Computed properties of Pd5Au4Ag2 (P-1)

The starting structure is a calculated one from the Alexandria database (agm005652489).

How was it computed?
Structure relaxed by r2SCAN in our DFT code. Also run on that structure: the hybrid HSE06 (our DFT code). Relaxed separately: PBEsol (our DFT code).

Computing times, on virtual CPUs of a shared AMD EPYC server
Method | k-points | One run
r2SCAN (our DFT code) | 6×6×4 | 85 s on 2 CPUs
r2SCAN (VASP) | 6×6×4 | not given
PBEsol (our DFT code) | 6×6×4 | 1.9 min on 1 CPU
r2SCAN+SOC (our DFT code) | 6×6×4 | 98 s on 4 CPUs
HSE06 (our DFT code) | 6×6×4 | 2.1 min on 8 CPUs
HSEsol (our DFT code) | 6×6×4 | 62 s on 8 CPUs
One run is the wall time to compute the 11-atom cell from scratch, at fixed geometry with those k-points, plus any analysis of its bands, orbitals and charges, which differs between methods.

HSE06 tends to make a metal's bands too wide and its moments too large, so a GGA is often nearer to measurement. The density of states is a broadened average over interpolated bands, and can be 20% or more from the value at the Fermi level itself.

Where are the atoms?
The crystal is triclinic (P-1). Its primitive cell in fractional coordinates:
a, b, c = 4.917, 4.945, 7.486 Å; α, β, γ = 89.66°, 83.8°, 80.3°
Pd 0 0 0
Pd 0.2712 0.4514 0.9102
Pd 0.7288 0.5486 0.0898
Pd 0.3638 0.2729 0.5467
Pd 0.6362 0.7271 0.4533
Ag 0.0924 0.8148 0.6358
Ag 0.9076 0.1852 0.3642
Au 0.1831 0.6356 0.2702
Au 0.8169 0.3644 0.7298
Au 0.4597 0.0908 0.1822
Au 0.5403 0.9092 0.8178

What does the calculation predict?
Property | Method and value
Formation energy (eV/atom) | r2SCAN gives −0.121, PBEsol gives −0.092
Volume per atom (Å³) | r2SCAN gives 16.22, PBEsol gives 15.75
Bulk modulus (GPa) | PBEsol gives 177
Density of states within 0.4 eV of E_F (states/eV per atom) | r2SCAN gives 0.50, HSE06 gives 0.28, PBEsol gives 0.62

It has no band gap in r2SCAN, and the states at the Fermi level are mainly Pd d. It has none in HSE06 or HSEsol either. With 8×8×5 k-points in place of 6×6×4, r2SCAN gives a density of states within 0.4 eV of E_F of 0.56 states/eV per atom.

What is known of its stability?
At 0 K, PBEsol finds no imaginary vibration at the zone centre.